Relaxed structures: Sb4S3Te3

In Sb4S3Te3, a fraction x of the S atoms was replaced by Se. Every composition used one cell of 20 atoms with 6 of these sites, and the atoms and the lattice relaxed.

Sb4S3Te3 (P1), relaxed in PBE+D3(BJ):
20
Lattice="-0.8671 -4.0811 6.979 0.8638 -4.0768 -6.977 9.8052 2.0434 -0.0678" pbc="T T T"
Sb 8.385 -2.032 -4.979
S 3.929 -4.076 -4.245
Te 10.144 -4.073 -3.527
S 6.626 -2.03 -2.785
Sb 2.419 -4.079 -2.155
Sb 7.755 -4.077 -1.491
Sb 7.757 0.002 -1.492
Te 3.942 -6.119 -0.688
Te 3.944 -2.041 -0.689
Te 9.754 -2.035 -0.094
S 6.255 -4.075 0.678
S 6.257 0.004 0.677
Sb 1.765 -6.124 1.447
Sb 1.766 -2.045 1.446
Sb 7.519 -2.034 1.999
S 3.063 -4.078 2.733
Te 9.278 -4.075 3.451
S 5.761 -2.033 4.193
Sb 1.554 -4.081 4.823
Te 8.889 -2.037 6.884

Sb4Se2STe3 (P1), relaxed in PBE+D3(BJ):
20
Lattice="-0.8188 -4.1305 7.0805 0.8134 -4.1175 -7.0735 9.8149 2.0682 -0.0026" pbc="T T T"
Sb 8.277 -2.051 -4.912
Se 4.046 -4.119 -4.303
Te 10.145 -4.113 -3.546
S 6.698 -2.049 -2.76
Sb 2.255 -4.123 -2.161
Sb 7.887 -4.12 -1.446
Sb 7.889 0.004 -1.449
Te 3.873 -6.184 -0.765
Te 3.876 -2.06 -0.769
Te 9.746 -6.179 -0.001
Te 9.748 -2.055 -0.005
Se 6.114 -4.118 0.795
Se 6.116 0.006 0.792
Sb 1.853 -6.192 1.44
Sb 1.855 -2.068 1.436
Sb 7.461 -2.058 2.165
Se 3.23 -4.126 2.774
Te 9.329 -4.119 3.531
S 5.881 -2.056 4.317
Sb 1.439 -4.13 4.916

Sb4Se3Te3 (P1), relaxed in PBE+D3(BJ):
20
Lattice="-0.8541 -4.1536 7.1157 0.8518 -4.1419 -7.1093 9.8631 2.0767 -0.0462" pbc="T T T"
Sb 8.442 -2.066 -5.024
Se 4.06 -4.144 -4.329
Te 10.232 -4.141 -3.582
Se 6.601 -2.067 -2.852
Sb 2.329 -4.146 -2.171
Sb 7.913 -4.145 -1.476
Sb 7.914 0.003 -1.479
Te 3.884 -6.22 -0.727
Te 3.885 -2.072 -0.731
Te 9.834 -2.071 -0.063
Se 6.203 -4.146 0.748
Se 6.204 0.002 0.745
Sb 1.799 -6.228 1.457
Sb 1.8 -2.08 1.454
Sb 7.589 -2.071 2.089
Se 3.207 -4.15 2.784
Te 9.379 -4.147 3.53
Se 5.748 -2.073 4.26
Sb 1.476 -4.152 4.942
Te 8.981 -2.077 7.049
